Crystal record: YAl2Cu3O6 (C2/m)

YAl2Cu3O6 was built from YCuO2 (R-3m) by replacing 66.7% of the Y by In in an ordered pattern, then replacing In by Al.

How was it computed?
We optimised the atoms and lattice with plane-wave PBEsol in Quantum ESPRESSO, keeping the symmetry. We then ran the hybrid HSE06 (VASP) on the result. For comparison we relaxed it with local-orbital PBE+U (SIESTA; U = 4.5 eV on Cu 3d).

Computing times, on virtual CPUs of a shared server
Method | k-points | One run
PBEsol (Quantum ESPRESSO) | 4×5×5 | 2.5 min on 8 CPUs
PBE+U (SIESTA) | 4×5×5 | not given
r2SCAN (VASP) | 4×5×5 | not given
HSE06 (VASP) | 2×3×3 | not given
One run is the wall time to compute the 12-atom cell from scratch, at fixed geometry with those k-points, plus any analysis of its bands, orbitals and charges, which differs between methods.

Where are the atoms?
The crystal is monoclinic (C2/m). Its primitive cell in extended XYZ format, in Å:
12
Lattice="-5.9174 0 0.1503 -0.8523 -4.5876 -2.5047 0.8523 -4.5876 2.5047" pbc="T T T"
O -3.263 -4.588 2.29
O -4.223 -2.857 -0.545
O -4.223 -6.318 -0.545
O -1.695 -6.318 0.696
O -2.654 -4.588 -2.139
O -1.695 -2.857 0.696
Cu 0 0 0
Cu 0 -2.882 0
Cu 0 -6.294 0
Y -2.959 -4.588 0.075
Al -2.959 -7.647 0.075
Al -2.959 -1.528 0.075

Y has 6 O at 2.23 to 2.24 Å; Al has 6 O at 1.94 Å.

What is known of its stability?
At 0 K, the machine-learned potential MACE-MPA-0+D3(BJ) finds no imaginary vibration in a supercell of 48 atoms.

What does the calculation predict?
Band gap (eV): PBEsol gives 2.01, HSE06 gives 3.49, PBE+U gives 1.94
Formation energy (eV/atom): PBEsol gives −2.147
Volume per atom (Å³): PBEsol gives 11.43, PBE+U gives 12.00
Harmonic-mean electron mass (m_e): PBE+U gives 0.556

In PBEsol the gap is direct; the valence edge is mainly Cu d.